Ti2VPd (P42/mmc)

Ti2VPd was modelled from Ti2VAu (P42/mmc) by replacing Au by Pd.

r2SCAN: meta-GGA DFT (our DFT code), gave the structure
HSE06: hybrid DFT (our DFT code), relaxed for itself
PBEsol: plane-wave DFT (our DFT code), relaxed for itself
PET-MAD-S 1.6: machine-learned potential, relaxed for itself

Computing times, on virtual CPUs of a shared AMD EPYC server
Method | k-points | One run
r2SCAN (our DFT code) | 8×8×8 | 46 s on 1 CPU
PBEsol (our DFT code) | 8×8×8 | 32 s on 1 CPU
OFR2 (VASP) | 8×8×8 | not given
r2SCAN+SOC (our DFT code) | 8×8×8 | 57 s on 2 CPUs
HSE06 (our DFT code) | 7×7×7 | 41 s on 6 CPUs
PET-MAD-S 1.6 | n/a | under 1 s on 1 CPU
One run is the wall time to compute the 8-atom cell from scratch, at fixed geometry with those k-points, plus any analysis of its bands, orbitals and charges, which differs between methods.

HSE06 tends to make a metal's bands too wide and its moments too large, so a GGA is often nearer to measurement. The density of states is a broadened average over interpolated bands, and can be 20% or more from the value at the Fermi level itself.

data_Ti2VPd
_symmetry_space_group_name_H-M 'P42/mmc'
_symmetry_Int_Tables_number 131
_cell_length_a 4.972
_cell_length_b 4.972
_cell_length_c 4.898
_cell_angle_alpha 90
_cell_angle_beta 90
_cell_angle_gamma 90
loop_
_atom_site_label
_atom_site_fract_x
_atom_site_fract_y
_atom_site_fract_z
Ti1 0.2539 0 0
V1 0.5 0.5 0.25
Pd1 0 0.5 0

Property | Method and value
Formation energy (eV/atom) | r2SCAN gives −0.283, HSE06 gives −0.301, PBEsol gives −0.307, PET-MAD-S 1.6 gives −0.260
Volume per atom (Å³) | r2SCAN gives 15.13, HSE06 gives 15.03, PBEsol gives 14.77, PET-MAD-S 1.6 gives 15.17
Bulk modulus (GPa) | PBEsol gives 170, PET-MAD-S 1.6 gives 145
Density of states at E_F (states/eV per atom) | r2SCAN gives 0.96, HSE06 gives 0.67, PBEsol gives 0.99
Shear modulus (GPa) | PBEsol gives 72, PET-MAD-S 1.6 gives 67
Debye temperature from elasticity (K) | PBEsol gives 431, PET-MAD-S 1.6 gives 418

It has no band gap in r2SCAN, and the states at the Fermi level are mainly Ti d and V d. It has none in HSE06 either.

At 0 K, r2SCAN finds no imaginary vibration at the zone centre.